Orthorhombic Y2Sc3Al2InN8 from first principles

This crystal was modelled from Y2Sc3In3N8 (Pmm2; itself made from ScN by substitution) by replacing 66.7% of the In by Al in an ordered pattern.

Method
PBE: plane-wave DFT, gave the structure
PET-OMat-S: machine-learned potential, relaxed for itself
r2SCAN: meta-GGA DFT, relaxed for itself

Computing times, on virtual CPUs of a shared Intel Xeon (Granite Rapids) server
Method | k-points | One run
PBE | 8×6×2 | 1.9 min on 1 CPU
r2SCAN | 8×6×2 | 3.1 min on 2 CPUs
PET-OMat-S | n/a | under 1 s on 1 CPU
One run is the wall time to compute the 16-atom cell from scratch, at fixed geometry with those k-points, plus any analysis of its bands, orbitals and charges, which differs between methods.

A machine-learned potential finds that this structure, once disturbed, distorts and gains at least 7 meV per atom.

Properties
Property | PBE | PET-OMat-S | r2SCAN
Band gap (eV) | 0.74 | n/a | 1.09
Formation energy (eV/atom) | −1.218 | −1.305 | n/a
Volume per atom (Å³) | 11.88 | 11.87 | 11.70
Harmonic-mean electron mass (m_e) | 0.334 | n/a | n/a
Harmonic-mean hole mass (m_e) | 0.44 | n/a | n/a

In PBE the gap is direct; the valence edge is mainly N p; the conduction edge is mainly Sc d and Y d.

Stability
At 0 K, PBE finds it unstable, with imaginary vibration at the zone centre (down to 221i cm⁻¹).

Structure
Orthorhombic, Pmm2 (No. 25), with a = 3.187 Å, b = 4.661 Å, c = 12.798 Å
N 1b (0, 1/2, 0.0042), 1c (1/2, 0, 0.8784), 1b (0, 1/2, 0.7362), 1c (1/2, 0, 0.6351), 1b (0, 1/2, 0.5145), 1c (1/2, 0, 0.3571), 1b (0, 1/2, 0.2406), 1c (1/2, 0, 0.1297)
Sc 1a (0, 0, 0.0047), 1a (0, 0, 0.7530), 1d (1/2, 1/2, 0.1235)
Y 1a (0, 0, 0.5063), 1d (1/2, 1/2, 0.3691)
In 1d (1/2, 1/2, 0.8740)
Al 1d (1/2, 1/2, 0.6292), 1a (0, 0, 0.2445)